Nd2NiP2 (Cmc21)

The starting structure is that of Eu2ZnP2 (Cmc21), with Eu replaced by Nd, and Zn replaced by Ni.

VASP relaxed the atoms and the lattice in PBE, with PBE PAW potentials (P, Ni_pv, Nd_3), a 520 eV cutoff, Gaussian smearing of 0.1 eV and 7×4×7 k-points along the computed cell's own vectors. The spins are collinear and spin–orbit coupling is left out, so no moment has an orbital part. An atom's moment is the part within a sphere round it, so the atoms' moments needn't add up to the cell's.

Computing times, on virtual CPUs of a shared server
Method | k-points | Work | Runs | Total CPU time
PBE (VASP) | 7×4×7 | 1 cell of 10 atoms, relaxed | 6 | 7.2 h
A total includes any relaxation, mostly from another method's geometry, and further runs for band edges, spin states, other properties or references, whose cells and meshes can differ.

The 4f electrons of Nd are frozen in the core, as in Nd³⁺, so no computed moment includes theirs. By Hund's rules the free ion has 3.27 μB, from spin and orbit together, and a crystal's field can lower that. The PBE formation energy is against the pure elements, each relaxed by the same method, and has no fitted corrections. In a test on known compounds, such values lay typically 0.05 eV per atom from measured enthalpies, and over 0.18 in one case of ten. It doesn't show whether the crystal is stable against other compounds.

Property | Method and value
Net spin moment of the 10-atom cell, without the 4f electrons of Nd | PBE gives 0.00 μB
Formation energy | PBE gives −1.202 eV/atom
Volume | PBE gives 21.42 Å³ per atom

In PBE the state given has no atom with a moment of 0.1 μB or more, and no gap or one of under 0.1 eV. Its spins started with sizes of 1.5 μB on Ni. The crystal was first relaxed from a start with parallel spins, and two other patterns of signs were then tried at that geometry. Both ended with much the same moments as the first. An order that wasn't tried may lie lower. The relaxation kept the symmetry of the atoms and their starting spins. Any distortions of under 0.02 Å were then averaged out.

The crystal is orthorhombic, Cmc21 (No. 36), with a = 4.022 Å, b = 14.783 Å, c = 7.206 Å. These and the sites are of the conventional cell, and the computed one has 10 atoms.

Element | Site | Position | Spin moment in PBE, without the 4f electrons of Nd (μB)
P | 4a | 0, 0.0652, 0.4999 | 0.00
P | 4a | 0, 0.3392, 0.4176 | 0.00
Ni | 4a | 0, 0.0912, 0.8431 | 0.00
Nd | 4a | 0, 0.2844, 0.0487 | 0.00
Nd | 4a | 0, 0.5340, 0.2040 | 0.00